Relaxed structures: RuWO5

Hydrostatic pressure was applied to RuWO5. The atoms and the lattice relaxed at each pressure.

RuWO5 (I4mm), spin-polarized, relaxed in PBE (VASP):
{"group": "I4mm", "cell": {"a": 5.263, "c": 8.763}, "sites": [["O", "2a", 0, 0, 0.9969], ["O", "8c", 0.2457, 0.2457, 0.2549], ["Ru", "2a", 0, 0, 0.78], ["W", "2a", 0, 0, 0.2036]]}

RuWO5 (I4mm), at 1.5 GPa, spin-polarized, relaxed in PBEsol (Quantum ESPRESSO):
{"group": "I4mm", "cell": {"a": 5.202, "c": 8.55}, "sites": [["O", "2a", 0, 0, 0.9958], ["O", "8c", 0.2456, 0.2456, 0.2555], ["Ru", "2a", 0, 0, 0.7777], ["W", "2a", 0, 0, 0.2046]]}

RuWO5 (I4mm), at 1.5 GPa, spin-polarized, relaxed in PBE (VASP):
{"group": "I4mm", "cell": {"a": 5.255, "c": 8.664}, "sites": [["O", "2a", 0, 0, 0.9962], ["O", "8c", 0.2459, 0.2459, 0.2552], ["Ru", "2a", 0, 0, 0.7783], ["W", "2a", 0, 0, 0.2046]]}

RuWO5 (I4mm), at 3 GPa, spin-polarized, relaxed in PBEsol (Quantum ESPRESSO):
{"group": "I4mm", "cell": {"a": 5.196, "c": 8.457}, "sites": [["O", "2a", 0, 0, 0.9953], ["O", "8c", 0.2458, 0.2458, 0.2558], ["Ru", "2a", 0, 0, 0.776], ["W", "2a", 0, 0, 0.2056]]}

RuWO5 (I4mm), at 3 GPa, spin-polarized, relaxed in PBE (VASP):
{"group": "I4mm", "cell": {"a": 5.248, "c": 8.568}, "sites": [["O", "2a", 0, 0, 0.9956], ["O", "8c", 0.2461, 0.2461, 0.2556], ["Ru", "2a", 0, 0, 0.7765], ["W", "2a", 0, 0, 0.2056]]}

RuWO5 (I4mm), at 6 GPa, spin-polarized, relaxed in PBEsol (Quantum ESPRESSO):
{"group": "I4mm", "cell": {"a": 5.185, "c": 8.274}, "sites": [["O", "2a", 0, 0, 0.9944], ["O", "8c", 0.2461, 0.2461, 0.2564], ["Ru", "2a", 0, 0, 0.7723], ["W", "2a", 0, 0, 0.2079]]}

RuWO5 (I4mm), at 6 GPa, spin-polarized, relaxed in PBE (VASP):
{"group": "I4mm", "cell": {"a": 5.235, "c": 8.377}, "sites": [["O", "2a", 0, 0, 0.9946], ["O", "8c", 0.2464, 0.2464, 0.2562], ["Ru", "2a", 0, 0, 0.7728], ["W", "2a", 0, 0, 0.2078]]}
